Relaxed structures: RuCuAl2

In RuCuAl2, every Al atom was replaced by Ti, Ga or Ir. Each began in the structure of RuCuAl2, and the atoms and the lattice relaxed within its symmetry.

RuCuAl2 (Fm-3m), relaxed in MS-B86bl (VASP):
{"group": "Fm-3m", "cell": {"a": 5.952}, "sites": [["Al", "8c", 0.25, 0.25, 0.25], ["Cu", "4b", 0, 0, 0.5], ["Ru", "4a", 0, 0, 0]]}

RuCuAl2 (Fm-3m), relaxed in SCAN (VASP):
{"group": "Fm-3m", "cell": {"a": 5.9}, "sites": [["Al", "8c", 0.25, 0.25, 0.25], ["Cu", "4b", 0, 0, 0.5], ["Ru", "4a", 0, 0, 0]]}

RuCuAl2 (Fm-3m), relaxed in optB88-vdW (SIESTA):
{"group": "Fm-3m", "cell": {"a": 6.021}, "sites": [["Al", "8c", 0.25, 0.25, 0.25], ["Cu", "4b", 0, 0, 0.5], ["Ru", "4a", 0, 0, 0]]}

RuCuTi2 (Fm-3m), relaxed in PBEsol (Quantum ESPRESSO):
{"group": "Fm-3m", "cell": {"a": 6.082}, "sites": [["Cu", "4b", 0, 0, 0.5], ["Ru", "4a", 0, 0, 0], ["Ti", "8c", 0.25, 0.25, 0.25]]}

RuCuTi2 (Fm-3m), relaxed in LDA (VASP):
{"group": "Fm-3m", "cell": {"a": 6.031}, "sites": [["Cu", "4b", 0, 0, 0.5], ["Ru", "4a", 0, 0, 0], ["Ti", "8c", 0.25, 0.25, 0.25]]}

RuCuTi2 (Fm-3m), relaxed in MS-B86bl (VASP):
{"group": "Fm-3m", "cell": {"a": 6.138}, "sites": [["Cu", "4b", 0, 0, 0.5], ["Ru", "4a", 0, 0, 0], ["Ti", "8c", 0.25, 0.25, 0.25]]}

RuCuTi2 (Fm-3m), relaxed in SCAN (VASP):
{"group": "Fm-3m", "cell": {"a": 6.096}, "sites": [["Cu", "4b", 0, 0, 0.5], ["Ru", "4a", 0, 0, 0], ["Ti", "8c", 0.25, 0.25, 0.25]]}

RuCuTi2 (Fm-3m), relaxed in HSE06 (VASP):
{"group": "Fm-3m", "cell": {"a": 6.119}, "sites": [["Cu", "4b", 0, 0, 0.5], ["Ru", "4a", 0, 0, 0], ["Ti", "8c", 0.25, 0.25, 0.25]]}

RuCuTi2 (Fm-3m), relaxed in optB88-vdW (SIESTA):
{"group": "Fm-3m", "cell": {"a": 6.158}, "sites": [["Cu", "4b", 0, 0, 0.5], ["Ru", "4a", 0, 0, 0], ["Ti", "8c", 0.25, 0.25, 0.25]]}

RuCuGa2 (Fm-3m), unstable to distortion according to a learned potential, relaxed in PBEsol (Quantum ESPRESSO):
{"group": "Fm-3m", "cell": {"a": 5.959}, "sites": [["Cu", "4b", 0, 0, 0.5], ["Ga", "8c", 0.25, 0.25, 0.25], ["Ru", "4a", 0, 0, 0]]}

RuCuGa2 (Fm-3m), unstable to distortion according to a learned potential, relaxed in LDA (VASP):
{"group": "Fm-3m", "cell": {"a": 5.916}, "sites": [["Cu", "4b", 0, 0, 0.5], ["Ga", "8c", 0.25, 0.25, 0.25], ["Ru", "4a", 0, 0, 0]]}

RuCuGa2 (Fm-3m), unstable to distortion according to a learned potential, relaxed in MS-B86bl (VASP):
{"group": "Fm-3m", "cell": {"a": 5.981}, "sites": [["Cu", "4b", 0, 0, 0.5], ["Ga", "8c", 0.25, 0.25, 0.25], ["Ru", "4a", 0, 0, 0]]}

RuCuGa2 (Fm-3m), unstable to distortion according to a learned potential, relaxed in SCAN (VASP):
{"group": "Fm-3m", "cell": {"a": 5.948}, "sites": [["Cu", "4b", 0, 0, 0.5], ["Ga", "8c", 0.25, 0.25, 0.25], ["Ru", "4a", 0, 0, 0]]}

RuCuIr2 (Fm-3m), spin-polarized, unstable to distortion according to a learned potential, relaxed in PBEsol (Quantum ESPRESSO):
{"group": "Fm-3m", "cell": {"a": 6.009}, "sites": [["Cu", "4b", 0, 0, 0.5], ["Ir", "8c", 0.25, 0.25, 0.25], ["Ru", "4a", 0, 0, 0]]}

RuCuIr2 (Fm-3m), spin-polarized, unstable to distortion according to a learned potential, relaxed in LDA (VASP) (doubtful):
{"group": "Fm-3m", "cell": {"a": 5.975}, "sites": [["Cu", "4b", 0, 0, 0.5], ["Ir", "8c", 0.25, 0.25, 0.25], ["Ru", "4a", 0, 0, 0]]}

RuCuIr2 (Fm-3m), spin-polarized, unstable to distortion according to a learned potential, relaxed in MS-B86bl (VASP):
{"group": "Fm-3m", "cell": {"a": 6.03}, "sites": [["Cu", "4b", 0, 0, 0.5], ["Ir", "8c", 0.25, 0.25, 0.25], ["Ru", "4a", 0, 0, 0]]}

RuCuIr2 (Fm-3m), spin-polarized, unstable to distortion according to a learned potential, relaxed in SCAN (VASP) (doubtful):
{"group": "Fm-3m", "cell": {"a": 5.966}, "sites": [["Cu", "4b", 0, 0, 0.5], ["Ir", "8c", 0.25, 0.25, 0.25], ["Ru", "4a", 0, 0, 0]]}

RuCuTi2 (Fm-3m), held on the lattice of RuCuAl2, relaxed in r2SCAN (VASP):
{"group": "Fm-3m", "cell": {"a": 5.935}, "sites": [["Cu", "4b", 0, 0, 0.5], ["Ru", "4a", 0, 0, 0], ["Ti", "8c", 0.25, 0.25, 0.25]]}

RuCuTi2 (Fm-3m), held on the lattice of RuCuAl2, relaxed in PBEsol (Quantum ESPRESSO):
{"group": "Fm-3m", "cell": {"a": 5.924}, "sites": [["Cu", "4b", 0, 0, 0.5], ["Ru", "4a", 0, 0, 0], ["Ti", "8c", 0.25, 0.25, 0.25]]}

RuCuTi2 (Fm-3m), held on the lattice of RuCuAl2, relaxed in LDA (VASP):
{"group": "Fm-3m", "cell": {"a": 5.888}, "sites": [["Cu", "4b", 0, 0, 0.5], ["Ru", "4a", 0, 0, 0], ["Ti", "8c", 0.25, 0.25, 0.25]]}

RuCuTi2 (Fm-3m), held on the lattice of RuCuAl2, relaxed in MS-B86bl (VASP):
{"group": "Fm-3m", "cell": {"a": 5.952}, "sites": [["Cu", "4b", 0, 0, 0.5], ["Ru", "4a", 0, 0, 0], ["Ti", "8c", 0.25, 0.25, 0.25]]}

RuCuTi2 (Fm-3m), held on the lattice of RuCuAl2, relaxed in SCAN (VASP):
{"group": "Fm-3m", "cell": {"a": 5.9}, "sites": [["Cu", "4b", 0, 0, 0.5], ["Ru", "4a", 0, 0, 0], ["Ti", "8c", 0.25, 0.25, 0.25]]}
